Relaxed structures: Mg3V2O8

In Mg3V2O8, one Mg atom in 6 (site 2 of 2) was replaced by Na, Sb or Bi. All runs used one cell of 26 atoms, in which the atoms and the lattice relaxed.

Mg3V2O8 (Cmce), relaxed in HISS:
{"group": "Cmce", "cell": {"a": 6.014, "b": 11.376, "c": 8.255}, "sites": [["Mg", "4a", 0, 0, 0], ["Mg", "8e", 0.25, 0.1353, 0.75], ["O", "8f", 0, 0.0012, 0.7537], ["O", "8f", 0, 0.248, 0.2758], ["O", "16g", 0.2256, 0.1174, 0.4979], ["V", "8f", 0, 0.1208, 0.3805]]}

Na substituting for Mg (site 2 of 2) in Mg3V2O8 (Cmce), 1 in 6, spin-polarized, relaxed in r2SCAN:
26
Lattice="-6.1258 0 0.018 -3.0629 5.7493 0.009 0.0249 0 -8.389" pbc="T T T"
Mg -3.095 5.733 -8.362
V -6.093 4.41 -7.386
O -6.257 2.979 -6.547
Mg -1.513 1.534 -6.287
Na -4.576 1.607 -6.278
O -3.147 5.721 -6.323
O -6.005 5.721 -6.234
O -2.895 2.979 -6.009
V -3.059 4.41 -5.17
O -1.346 1.32 -4.191
O -4.447 4.345 -4.177
Mg -6.056 5.733 -4.195
O -7.759 4.516 -4.138
O -4.703 1.286 -3.98
V -6.144 1.36 -3.107
O -6.16 2.858 -2.268
Mg -4.588 4.145 -2.084
Mg -7.651 4.241 -2.075
O -6.058 5.701 -2.146
O -3.119 5.701 -2.022
O -3.016 2.858 -1.899
V -3.032 1.36 -1.06
O -4.474 1.286 -0.187
O -1.704 1.32 0.005
O -4.729 4.345 0.009
O -7.543 4.516 -0.011

Na substituting for Mg (site 2 of 2) in Mg3V2O8 (Cmce), 1 in 6, spin-polarized, relaxed in PBEsol:
26
Lattice="-6.1282 0 0.0244 -3.0641 5.7549 0.0122 0.0336 0 -8.3987" pbc="T T T"
O -1.674 1.305 -8.387
Mg -3.077 5.74 -8.369
V -6.098 4.42 -7.395
O -6.265 2.981 -6.559
Mg -1.507 1.522 -6.293
Na -4.571 1.624 -6.281
O -3.133 5.725 -6.328
O -6.009 5.725 -6.234
O -2.877 2.981 -6.003
V -3.044 4.42 -5.167
O -1.339 1.305 -4.199
O -4.443 4.35 -4.177
Mg -6.065 5.74 -4.193
O -7.763 4.522 -4.134
O -4.701 1.305 -3.967
V -6.14 1.357 -3.101
O -6.167 2.861 -2.267
Mg -4.588 4.145 -2.081
Mg -7.652 4.248 -2.069
O -6.06 5.704 -2.144
O -3.115 5.704 -2.019
O -3.009 2.861 -1.896
V -3.036 1.357 -1.061
O -4.474 1.305 -0.196
O -4.733 4.35 0.014
O -7.541 4.522 -0.004

Na substituting for Mg (site 2 of 2) in Mg3V2O8 (Cmce), 1 in 6, spin-polarized, relaxed in r2SCAN+D3(BJ):
26
Lattice="-6.098 0 0.0176 -3.049 5.7248 0.0088 0.0243 0 -8.3516" pbc="T T T"
Mg -3.08 5.71 -8.324
V -6.064 4.389 -7.351
O -6.224 2.969 -6.499
Mg -1.506 1.531 -6.259
Na -4.555 1.599 -6.251
O -3.132 5.703 -6.293
O -5.979 5.703 -6.208
O -2.886 2.969 -6.002
V -3.046 4.389 -5.15
O -1.348 1.322 -4.172
O -4.436 4.32 -4.159
Mg -6.03 5.71 -4.177
O -7.718 4.489 -4.122
O -4.674 1.286 -3.967
V -6.116 1.356 -3.095
O -6.132 2.843 -2.245
Mg -4.567 4.126 -2.075
Mg -7.616 4.221 -2.066
O -6.032 5.673 -2.134
O -3.103 5.673 -2.015
O -3.003 2.843 -1.905
V -3.019 1.356 -1.055
O -4.46 1.286 -0.182
O -1.688 1.322 0.005
O -4.699 4.32 0.01
O -7.514 4.489 -0.01

Na substituting for Mg (site 2 of 2) in Mg3V2O8 (Cmce), 1 in 6, spin-polarized, relaxed in HISS:
26
Lattice="-6.1024 0 0.0089 -3.0512 5.7383 0.0045 0.0124 0 -8.3552" pbc="T T T"
O -4.721 4.349 -8.329
V -6.075 4.411 -7.35
O -6.256 2.993 -6.545
Mg -1.516 1.521 -6.264
Na -4.567 1.615 -6.26
O -3.142 5.7 -6.31
O -5.993 5.7 -6.21
O -2.879 2.993 -5.975
V -3.059 4.411 -5.169
Mg -2.985 0.012 -4.172
O -1.33 1.317 -4.175
O -4.414 4.349 -4.191
O -7.734 4.494 -4.148
O -4.72 1.264 -3.973
V -6.12 1.358 -3.112
O -6.133 2.842 -2.289
Mg -4.574 4.13 -2.082
Mg -7.625 4.212 -2.078
O -6.043 5.691 -2.133
O -3.105 5.691 -2.031
O -3.015 2.842 -1.876
V -3.027 1.358 -1.053
O -4.428 1.264 -0.192
Mg -0.06 0.012 -0.001
O -1.715 1.317 0.002
O -7.516 4.494 -0.007

Na substituting for Mg (site 2 of 2) in Mg3V2O8 (Cmce), 1 in 6, spin-polarized, relaxed in HSE06:
26
Lattice="-6.1341 0 0.0148 -3.067 5.7572 0.0074 0.0205 0 -8.3909" pbc="T T T"
O -4.735 4.36 -8.369
Mg -3.109 5.754 -8.377
V -6.103 4.428 -7.384
O -6.283 2.997 -6.57
Mg -1.518 1.529 -6.29
Na -4.585 1.624 -6.282
O -3.155 5.723 -6.333
O -6.016 5.723 -6.232
O -2.887 2.997 -5.994
V -3.067 4.428 -5.18
O -1.335 1.319 -4.191
O -4.435 4.36 -4.196
O -7.776 4.524 -4.154
Mg -6.061 5.754 -4.187
O -4.733 1.269 -3.981
V -6.152 1.357 -3.114
O -6.166 2.854 -2.294
Mg -4.595 4.143 -2.087
Mg -7.662 4.234 -2.079
O -6.067 5.709 -2.146
O -3.124 5.709 -2.027
O -3.025 2.854 -1.88
V -3.038 1.357 -1.059
O -4.458 1.269 -0.192
O -1.722 1.319 0.003
O -7.549 4.524 -0.005

Sb substituting for Mg (site 2 of 2) in Mg3V2O8 (Cmce), 1 in 6, spin-polarized, relaxed in r2SCAN:
26
Lattice="-6.1813 0 0.0108 -3.0906 5.8374 0.0054 0.015 0 -8.3356" pbc="T T T"
Mg -3.151 5.738 -8.325
V -6.197 4.499 -7.414
O -6.281 3.004 -6.443
O -0.069 0.026 -6.291
O -2.999 0.026 -6.207
Mg -1.534 1.57 -6.249
Sb -4.625 1.738 -6.244
O -2.969 3.004 -6.045
V -3.052 4.499 -5.073
Mg -6.098 5.738 -4.162
O -1.349 1.325 -4.148
O -4.502 4.404 -4.149
O -7.802 4.536 -4.124
O -4.764 1.376 -4.003
V -6.204 1.394 -3.071
O -6.221 2.888 -2.233
Mg -4.632 4.179 -2.076
Mg -7.723 4.27 -2.07
O -6.135 5.793 -2.13
O -3.129 5.793 -2.022
O -3.044 2.888 -1.919
V -3.061 1.394 -1.081
O -4.5 1.376 -0.149
O -1.734 1.325 -0.015
O -4.763 4.404 -0.003
O -7.643 4.536 -0.017

Sb substituting for Mg (site 2 of 2) in Mg3V2O8 (Cmce), 1 in 6, spin-polarized, relaxed in PBEsol:
26
Lattice="-6.1703 0 0.0062 -3.0851 5.8336 0.0031 0.0087 0 -8.3575" pbc="T T T"
V -6.194 4.501 -7.424
O -6.29 3.018 -6.472
O -0.058 0.028 -6.312
Mg -1.536 1.568 -6.267
Sb -4.621 1.722 -6.263
O -3.014 0.028 -6.221
O -2.952 3.018 -6.055
V -3.049 4.501 -5.102
O -1.343 1.317 -4.174
O -4.486 4.4 -4.173
Mg -6.092 5.761 -4.163
O -7.804 4.541 -4.142
O -4.739 1.368 -4.019
V -6.188 1.383 -3.09
O -6.211 2.881 -2.254
Mg -4.626 4.17 -2.085
Mg -7.711 4.262 -2.082
O -6.124 5.777 -2.136
O -3.127 5.777 -2.033
O -3.041 2.881 -1.915
V -3.063 1.383 -1.079
O -4.512 1.368 -0.15
O -1.737 1.317 -0.001
O -4.765 4.4 0.004
O -7.617 4.541 -0.021
Mg -3.159 5.761 -0.007

Sb substituting for Mg (site 2 of 2) in Mg3V2O8 (Cmce), 1 in 6, spin-polarized, relaxed in r2SCAN+D3(BJ):
26
Lattice="-6.1526 0 0.0088 -3.0763 5.8149 0.0044 0.0122 0 -8.3002" pbc="T T T"
Mg -3.139 5.719 -8.29
V -6.174 4.484 -7.384
O -6.261 3.002 -6.402
O -0.067 0.035 -6.264
O -2.991 0.035 -6.182
Mg -1.529 1.567 -6.223
Sb -4.605 1.738 -6.219
O -2.95 3.002 -6.035
V -3.036 4.484 -5.053
O -1.349 1.323 -4.13
O -4.489 4.378 -4.136
O -7.758 4.51 -4.107
Mg -6.071 5.719 -4.147
O -4.733 1.37 -3.986
V -6.174 1.388 -3.057
O -6.192 2.873 -2.211
Mg -4.611 4.162 -2.068
Mg -7.688 4.251 -2.064
O -6.106 5.763 -2.12
O -3.116 5.763 -2.016
O -3.031 2.873 -1.925
V -3.048 1.388 -1.079
O -4.49 1.37 -0.151
O -1.721 1.323 -0.016
O -4.734 4.378 -0.001
O -7.617 4.51 -0.021

Sb substituting for Mg (site 2 of 2) in Mg3V2O8 (Cmce), 1 in 6, spin-polarized, relaxed in HSE06:
26
Lattice="-6.1962 0 0.0175 -3.0981 5.8327 0.0087 0.024 0 -8.3285" pbc="T T T"
Mg -3.153 5.713 -8.312
V -6.201 4.495 -7.399
O -6.274 2.997 -6.434
O -0.069 0.011 -6.287
O -2.993 0.011 -6.197
Mg -1.531 1.569 -6.242
Sb -4.629 1.735 -6.233
O -2.984 2.997 -6.033
V -3.057 4.495 -5.067
Mg -6.105 5.713 -4.154
O -1.337 1.327 -4.135
O -4.493 4.412 -4.137
O -7.832 4.53 -4.115
O -4.799 1.379 -3.994
V -6.219 1.398 -3.065
O -6.234 2.886 -2.242
Mg -4.641 4.175 -2.069
Mg -7.739 4.269 -2.06
O -6.151 5.808 -2.124
O -3.131 5.808 -2.014
O -3.048 2.886 -1.896
V -3.063 1.398 -1.073
O -4.483 1.379 -0.144
O -1.749 1.327 -0.02
O -4.789 4.412 -0.001
O -7.646 4.53 -0.005

Bi substituting for Mg (site 2 of 2) in Mg3V2O8 (Cmce), 1 in 6, spin-polarized, relaxed in r2SCAN:
26
Lattice="-6.2639 0 0.0015 -3.132 5.8446 0.0007 0.0022 0 -8.3256" pbc="T T T"
O -4.858 4.376 -8.31
Mg -3.244 5.695 -8.313
V -6.335 4.537 -7.42
O -6.491 3.083 -6.45
O -0.069 0.057 -6.296
O -3.06 0.057 -6.192
Mg -1.564 1.574 -6.244
Bi -4.696 1.812 -6.243
O -2.901 3.083 -6.036
V -3.057 4.537 -5.066
O -4.535 4.376 -4.176
Mg -6.148 5.695 -4.173
O -1.352 1.305 -4.137
O -7.898 4.558 -4.113
O -4.853 1.352 -3.944
V -6.303 1.381 -3.053
O -6.319 2.887 -2.229
O -6.195 5.778 -2.151
Mg -4.697 4.148 -2.08
Mg -7.829 4.271 -2.08
O -3.2 5.778 -2.01
O -3.076 2.887 -1.931
V -3.091 1.381 -1.108
O -4.542 1.352 -0.216
O -1.779 1.305 -0.025
O -7.761 4.558 -0.046

Bi substituting for Mg (site 2 of 2) in Mg3V2O8 (Cmce), 1 in 6, spin-polarized, relaxed in PBEsol:
26
Lattice="-6.242 0 -0.0018 -3.121 5.8428 -0.0009 -0.0022 0 -8.3515" pbc="T T T"
O -4.846 4.377 -8.336
V -6.308 4.536 -7.436
O -6.471 3.085 -6.482
O -0.068 0.049 -6.318
Mg -1.562 1.567 -6.264
Bi -4.683 1.795 -6.265
O -3.056 0.049 -6.21
O -2.895 3.085 -6.047
V -3.058 4.536 -5.094
O -1.343 1.298 -4.166
O -4.52 4.377 -4.194
Mg -6.14 5.727 -4.175
O -7.889 4.566 -4.132
O -4.811 1.35 -3.963
V -6.273 1.373 -3.075
O -6.297 2.882 -2.252
O -6.175 5.77 -2.155
Mg -4.682 4.145 -2.089
Mg -7.803 4.267 -2.09
O -3.189 5.77 -2.024
O -3.067 2.882 -1.927
V -3.091 1.373 -1.104
O -4.553 1.35 -0.215
O -1.779 1.298 -0.011
O -7.717 4.566 -0.048
Mg -3.224 5.727 -0.004

Bi substituting for Mg (site 2 of 2) in Mg3V2O8 (Cmce), 1 in 6, spin-polarized, relaxed in r2SCAN+D3(BJ):
26
Lattice="-6.2348 0 -0.0003 -3.1174 5.822 -0.0002 -0.0002 0 -8.2889" pbc="T T T"
O -4.829 4.35 -8.27
Mg -3.228 5.678 -8.277
V -6.31 4.522 -7.389
O -6.47 3.082 -6.408
O -0.07 0.065 -6.267
O -3.048 0.065 -6.166
Mg -1.559 1.57 -6.217
Bi -4.676 1.818 -6.217
O -2.883 3.082 -6.026
V -3.043 4.522 -5.045
O -4.524 4.35 -4.164
Mg -6.124 5.678 -4.157
O -1.353 1.303 -4.118
O -7.855 4.533 -4.095
O -4.82 1.344 -3.925
V -6.273 1.374 -3.038
O -6.289 2.871 -2.207
Mg -4.676 4.13 -2.072
Mg -7.794 4.251 -2.073
O -6.165 5.747 -2.14
O -3.187 5.747 -2.005
O -3.063 2.871 -1.938
V -3.079 1.374 -1.107
O -4.532 1.344 -0.22
O -1.765 1.303 -0.026
O -7.732 4.533 -0.05
